Relaxed structures: ZrCo4Ge6

Films of ZrCo4Ge6 with (001) faces were cut to different thicknesses. Each has the bulk's composition, and bare surfaces. Indices refer to the conventional cell of the ordered crystal (I-42m). The in-plane lattice was held at the bulk's, and all atoms relaxed.

ZrCo4Ge6 (I-42m), relaxed in PBEsol:
{"group": "I-42m", "cell": {"a": 6.123, "c": 8.505}, "sites": [["Co", "8i", 0.1831, 0.1831, 0.5764], ["Ge", "4c", 0, 0.5, 0], ["Ge", "8i", 0.1651, 0.1651, 0.2937], ["Zr", "2a", 0, 0, 0]]}

ZrCo4Ge6 (I-42m), relaxed in r2SCAN+rVV10:
{"group": "I-42m", "cell": {"a": 6.138, "c": 8.494}, "sites": [["Co", "8i", 0.1849, 0.1849, 0.5767], ["Ge", "4c", 0, 0.5, 0], ["Ge", "8i", 0.1631, 0.1631, 0.2948], ["Zr", "2a", 0, 0, 0]]}

The (001) surface of ZrCo4Ge6 (I-42m), 4.3 Å film, relaxed in r2SCAN:
11
Lattice="6.1573 0 0 0 6.1573 0 0 0 16.5113" pbc="T T F"
Ge 0.978 0.978 6.424
Ge 5.179 5.179 6.424
Co 5.042 1.115 7.708
Co 1.115 5.042 7.708
Ge 3.079 0 8.256
Ge 0 3.079 8.256
Zr 3.079 3.079 8.256
Co 1.115 1.115 8.804
Co 5.042 5.042 8.804
Ge 5.179 0.978 10.087
Ge 0.978 5.179 10.087

The (001) surface of ZrCo4Ge6 (I-42m), 4.3 Å film, relaxed in PBEsol:
11
Lattice="6.1229 0 0 0 6.1229 0 0 0 16.5113" pbc="T T F"
Ge 1.008 1.008 6.439
Ge 5.115 5.115 6.439
Co 5.019 1.104 7.689
Co 1.104 5.019 7.689
Ge 3.061 0 8.256
Ge 0 3.061 8.256
Zr 3.061 3.061 8.256
Co 1.104 1.104 8.822
Co 5.019 5.019 8.822
Ge 5.115 1.008 10.072
Ge 1.008 5.115 10.072

The (001) surface of ZrCo4Ge6 (I-42m), 4.3 Å film, relaxed in r2SCAN+rVV10:
11
Lattice="6.1382 0 0 0 6.1382 0 0 0 16.5113" pbc="T T F"
Ge 0.985 0.985 6.428
Ge 5.153 5.153 6.428
Co 5.03 1.108 7.702
Co 1.108 5.03 7.702
Ge 3.069 0 8.256
Ge 0 3.069 8.256
Zr 3.069 3.069 8.256
Co 1.108 1.108 8.809
Co 5.03 5.03 8.809
Ge 5.153 0.985 10.084
Ge 0.985 5.153 10.084

The (001) surface of ZrCo4Ge6 (I-42m), 8.5 Å film, relaxed in r2SCAN:
22
Lattice="6.1573 0 0 0 6.1573 0 0 0 20.7639" pbc="T T F"
Ge 1.004 1.004 6.347
Ge 5.153 5.153 6.347
Co 5.17 0.987 7.702
Co 0.987 5.17 7.702
Ge 3.079 0 7.946
Ge 0 3.079 7.946
Zr 3.079 3.079 8.298
Co 1.213 1.213 8.881
Co 4.944 4.944 8.881
Ge 5.164 0.994 9.984
Ge 0.994 5.164 9.984
Ge 2.085 2.085 10.78
Ge 4.072 4.072 10.78
Co 4.292 1.865 11.883
Co 1.865 4.292 11.883
Zr 0 0 12.466
Ge 3.079 0 12.818
Ge 0 3.079 12.818
Co 2.091 2.091 13.062
Co 4.066 4.066 13.062
Ge 4.083 2.075 14.417
Ge 2.075 4.083 14.417

The (001) surface of ZrCo4Ge6 (I-42m), 8.5 Å film, relaxed in PBEsol:
22
Lattice="6.1229 0 0 0 6.1229 0 0 0 20.7639" pbc="T T F"
Ge 1.018 1.018 6.357
Ge 5.105 5.105 6.357
Co 5.136 0.987 7.692
Co 0.987 5.136 7.692
Ge 3.061 0 7.964
Ge 0 3.061 7.964
Zr 3.061 3.061 8.314
Co 1.191 1.191 8.889
Co 4.932 4.932 8.889
Ge 5.113 1.01 9.978
Ge 1.01 5.113 9.978
Ge 2.051 2.051 10.786
Ge 4.072 4.072 10.786
Co 4.252 1.87 11.875
Co 1.87 4.252 11.875
Zr 0 0 12.45
Ge 3.061 0 12.8
Ge 0 3.061 12.8
Co 2.074 2.074 13.072
Co 4.049 4.049 13.072
Ge 4.08 2.043 14.407
Ge 2.043 4.08 14.407

The (001) surface of ZrCo4Ge6 (I-42m), 8.5 Å film, relaxed in r2SCAN+rVV10:
22
Lattice="6.1382 0 0 0 6.1382 0 0 0 20.7639" pbc="T T F"
Ge 1.009 1.009 6.357
Ge 5.129 5.129 6.357
Co 5.154 0.984 7.702
Co 0.984 5.154 7.702
Ge 3.069 0 7.957
Ge 0 3.069 7.957
Zr 3.069 3.069 8.3
Co 1.205 1.205 8.888
Co 4.933 4.933 8.888
Ge 5.144 0.995 9.983
Ge 0.995 5.144 9.983
Ge 2.074 2.074 10.781
Ge 4.064 4.064 10.781
Co 4.274 1.864 11.876
Co 1.864 4.274 11.876
Zr 0 0 12.464
Ge 3.069 0 12.807
Ge 0 3.069 12.807
Co 2.085 2.085 13.062
Co 4.053 4.053 13.062
Ge 4.078 2.06 14.407
Ge 2.06 4.078 14.407

The (001) surface of ZrCo4Ge6 (I-42m), 12.8 Å film, relaxed in r2SCAN:
33
Lattice="6.1573 0 0 0 6.1573 0 0 0 25.0164" pbc="T T F"
Ge 1.025 1.025 6.342
Ge 5.132 5.132 6.342
Co 5.172 0.985 7.689
Co 0.985 5.172 7.689
Ge 3.079 0 7.92
Ge 0 3.079 7.92
Zr 3.079 3.079 8.192
Co 1.203 1.203 8.895
Co 4.954 4.954 8.895
Ge 5.15 1.007 9.97
Ge 1.007 5.15 9.97
Ge 2.072 2.072 10.753
Ge 4.085 4.085 10.753
Co 4.211 1.947 11.861
Co 1.947 4.211 11.861
Zr 0 0 12.508
Ge 3.079 0 12.508
Ge 0 3.079 12.508
Co 1.947 1.947 13.156
Co 4.211 4.211 13.156
Ge 4.085 2.072 14.264
Ge 2.072 4.085 14.264
Ge 1.007 1.007 15.046
Ge 5.15 5.15 15.046
Co 4.954 1.203 16.121
Co 1.203 4.954 16.121
Zr 3.079 3.079 16.824
Ge 3.079 0 17.096
Ge 0 3.079 17.096
Co 0.985 0.985 17.328
Co 5.172 5.172 17.328
Ge 5.132 1.025 18.674
Ge 1.025 5.132 18.674

The (001) surface of ZrCo4Ge6 (I-42m), 12.8 Å film, relaxed in PBEsol:
33
Lattice="6.1229 0 0 0 6.1229 0 0 0 25.0164" pbc="T T F"
Ge 1.037 1.037 6.356
Ge 5.086 5.086 6.356
Co 5.137 0.986 7.683
Co 0.986 5.137 7.683
Ge 3.061 0 7.943
Ge 0 3.061 7.943
Zr 3.061 3.061 8.209
Co 1.177 1.177 8.903
Co 4.946 4.946 8.903
Ge 5.1 1.023 9.974
Ge 1.023 5.1 9.974
Ge 2.044 2.044 10.753
Ge 4.079 4.079 10.753
Co 4.175 1.948 11.859
Co 1.948 4.175 11.859
Zr 0 0 12.508
Ge 3.061 0 12.508
Ge 0 3.061 12.508
Co 1.948 1.948 13.157
Co 4.175 4.175 13.157
Ge 4.079 2.044 14.264
Ge 2.044 4.079 14.264
Ge 1.023 1.023 15.043
Ge 5.1 5.1 15.043
Co 4.946 1.177 16.113
Co 1.177 4.946 16.113
Zr 3.061 3.061 16.808
Ge 3.061 0 17.073
Ge 0 3.061 17.073
Co 0.986 0.986 17.333
Co 5.137 5.137 17.333
Ge 5.086 1.037 18.66
Ge 1.037 5.086 18.66

The (001) surface of ZrCo4Ge6 (I-42m), 12.8 Å film, relaxed in r2SCAN+rVV10:
33
Lattice="6.1382 0 0 0 6.1382 0 0 0 25.0164" pbc="T T F"
Ge 1.03 1.03 6.358
Ge 5.108 5.108 6.358
Co 5.157 0.981 7.696
Co 0.981 5.157 7.696
Ge 3.069 0 7.937
Ge 0 3.069 7.937
Zr 3.069 3.069 8.196
Co 1.194 1.194 8.907
Co 4.944 4.944 8.907
Ge 5.129 1.009 9.975
Ge 1.009 5.129 9.975
Ge 2.062 2.062 10.758
Ge 4.076 4.076 10.758
Co 4.195 1.943 11.861
Co 1.943 4.195 11.861
Zr 0 0 12.508
Ge 3.069 0 12.508
Ge 0 3.069 12.508
Co 1.943 1.943 13.156
Co 4.195 4.195 13.156
Ge 4.076 2.062 14.259
Ge 2.062 4.076 14.259
Ge 1.009 1.009 15.041
Ge 5.129 5.129 15.041
Co 4.944 1.194 16.11
Co 1.194 4.944 16.11
Zr 3.069 3.069 16.82
Ge 3.069 0 17.079
Ge 0 3.069 17.079
Co 0.981 0.981 17.321
Co 5.157 5.157 17.321
Ge 5.108 1.03 18.658
Ge 1.03 5.108 18.658
